Relaxed structures: MnCo

Superlattices of MnCo and MnFe were built with (001) interfaces. Each has n planes of Co and then n of Fe, and n was varied. Each stands free: its atoms and lattice relaxed, so the two kinds of layer share one in-plane lattice. The two pure crystals are given unstrained, in the same structure.

MnCo (Cmcm), relaxed in r2SCAN (VASP):
{"group": "Cmcm", "cell": {"a": 2.401, "b": 17.596, "c": 3.843}, "sites": [["Co", "4c", 0, 0.3406, 0.25], ["Co", "4c", 0, 0.4171, 0.75], ["Mn", "4c", 0, 0.0394, 0.75], ["Mn", "4c", 0, 0.2079, 0.25]]}

MnCo (Cmcm), relaxed in PBEsol (VASP):
{"group": "Cmcm", "cell": {"a": 2.397, "b": 17.533, "c": 3.828}, "sites": [["Co", "4c", 0, 0.3408, 0.25], ["Co", "4c", 0, 0.4174, 0.75], ["Mn", "4c", 0, 0.0397, 0.75], ["Mn", "4c", 0, 0.2079, 0.25]]}

Mn2FeCo (Amm2), 1 + 1 superlattice, relaxed in PBEsol (VASP):
{"group": "Amm2", "cell": {"a": 3.829, "b": 2.415, "c": 17.446}, "sites": [["Co", "2b", 0.5, 0, 0.3405], ["Co", "2b", 0.5, 0, 0.5822], ["Fe", "2a", 0, 0, 0.4178], ["Fe", "2a", 0, 0, 0.6601], ["Mn", "2a", 0, 0, 0.0401], ["Mn", "2a", 0, 0, 0.7915], ["Mn", "2b", 0.5, 0, 0.2078], ["Mn", "2b", 0.5, 0, 0.96]]}

Mn2FeCo (C2/m), 2 + 2 superlattice, relaxed in PBEsol (VASP):
{"group": "C2/m", "cell": {"a": 17.442, "b": 2.417, "c": 7.654, "beta": 90.03}, "sites": [["Co", "4i", 0.0822, 0.5, 0.1255], ["Co", "4i", 0.1597, 0.5, 0.8763], ["Fe", "4i", 0.0823, 0.5, 0.6251], ["Fe", "4i", 0.1598, 0.5, 0.3751], ["Mn", "4i", 0.0398, 0, 0.3763], ["Mn", "4i", 0.0402, 0, 0.8733], ["Mn", "4i", 0.2078, 0, 0.1283], ["Mn", "4i", 0.2082, 0, 0.6231]]}

MnFe (Cmcm), relaxed in r2SCAN (VASP):
{"group": "Cmcm", "cell": {"a": 2.437, "b": 17.428, "c": 3.844}, "sites": [["Fe", "4c", 0, 0.3401, 0.25], ["Fe", "4c", 0, 0.4173, 0.75], ["Mn", "4c", 0, 0.0398, 0.75], ["Mn", "4c", 0, 0.2087, 0.25]]}

MnFe (Cmcm), relaxed in PBEsol (VASP):
{"group": "Cmcm", "cell": {"a": 2.429, "b": 17.39, "c": 3.83}, "sites": [["Fe", "4c", 0, 0.3404, 0.25], ["Fe", "4c", 0, 0.4172, 0.75], ["Mn", "4c", 0, 0.0399, 0.75], ["Mn", "4c", 0, 0.2087, 0.25]]}
